Au2CdSiS2Se2 (C2)

This crystal was derived from Cu2CdSiS2Se2 (C2) by replacing Cu by Au.

Our DFT code relaxed the cell in HSE06, with our DFT code's soft PAW datasets, plane waves to 420 eV, Gaussian smearing of 0.02 eV. That geometry also served for mTASK (VASP). A copy was also relaxed with r2SCAN (our DFT code).

Computing times, on virtual CPUs of a shared AMD EPYC server
Method | k-points | One run
HSE06 (our DFT code) | 5×5×5 | 2.2 min on 4 CPUs
r2SCAN (our DFT code) | 5×5×5 | 2.2 min on 1 CPU
mTASK (VASP) | 5×5×5 | not given
mBJ (VASP) | 5×5×5 | not given
DD-PBE0 (our DFT code) | 3×3×3 | 76 s on 1 CPU
One run is the wall time to compute the 8-atom cell from scratch, at fixed geometry with those k-points, plus any analysis of its bands, orbitals and charges, which differs between methods. One run of DD-PBE0 (our DFT code) leaves out the run for its permittivity.

A machine-learned potential finds that this structure, once disturbed, distorts and gains at least 39 meV per atom. The formation energy's elemental references include the S8 molecule. mTASK is a more strongly nonlocal form of the meta-GGA TASK, made for the gaps of low-dimensional materials.

The crystal is monoclinic (C2). Its primitive cell in POSCAR format:
Au2CdSiS2Se2
1.0
6.4072 -2.712 0.3815
6.4072 2.712 0.3815
-2.4239 0 5.4162
Si S Au Se Cd
1 2 2 2 1
Direct
0.0087 0.9913 0.5
0.8986 0.3048 0.3442
0.6952 0.1014 0.6558
0.2701 0.2916 0.4031
0.7084 0.7299 0.5969
0.328 0.9185 0.8233
0.0815 0.672 0.1767
0.4798 0.5202 0

Property | HSE06 | r2SCAN | mTASK
Band gap (eV) | 1.49 | 1.21 | 1.79
Formation energy (eV/atom) | −0.356 | −0.357 | n/a
Volume per atom (Å³) | 24.16 | 23.85 | n/a
Bulk modulus (GPa) | 39 | 40 | n/a

In HSE06 the gap is indirect. LDA in the program Quantum ESPRESSO disagrees on the band gap, giving 0.44 eV. PBEsol in our DFT code disagrees on the band gap, giving 0.67 eV. PBEsol+D3 in the program GPAW has no result, as its relaxation didn't settle in 14 steps. Local-orbital LDA in the program SIESTA has no result, as its relaxation didn't settle in 14 steps.

At 0 K, PBEsol in our DFT code finds a vibration that is very soft or unstable, though PBEsol in the program VASP finds no imaginary vibration at the zone centre.